Relaxed structures: Ti2CrSi6

In Ti2CrSi6, every Ti atom was replaced by Zr, Nb or Ta. Each began in the structure of Ti2CrSi6, and the atoms and the lattice relaxed within its symmetry.

Nb2CrSi6 (C222), relaxed in PBE (VASP):
{"group": "C222", "cell": {"a": 4.662, "b": 8.24, "c": 6.501}, "sites": [["Cr", "2b", 0, 0.5, 0], ["Nb", "4k", 0.25, 0.25, 0.3349], ["Si", "4g", 0, 0.1598, 0], ["Si", "8l", 0.2461, 0.0771, 0.6746]]}

Ta2CrSi6 (C222), relaxed in PBE (VASP):
{"group": "C222", "cell": {"a": 4.657, "b": 8.248, "c": 6.499}, "sites": [["Cr", "2b", 0, 0.5, 0], ["Si", "4g", 0, 0.1593, 0], ["Si", "8l", 0.2463, 0.0767, 0.675], ["Ta", "4k", 0.25, 0.25, 0.3363]]}

Zr2CrSi6 (C222), held on the lattice of Ti2CrSi6, relaxed in PBE (VASP):
{"group": "C222", "cell": {"a": 4.624, "b": 8.097, "c": 6.445}, "sites": [["Cr", "2b", 0, 0.5, 0], ["Si", "4g", 0, 0.1644, 0], ["Si", "8l", 0.2431, 0.0758, 0.6824], ["Zr", "4k", 0.25, 0.25, 0.3379]]}
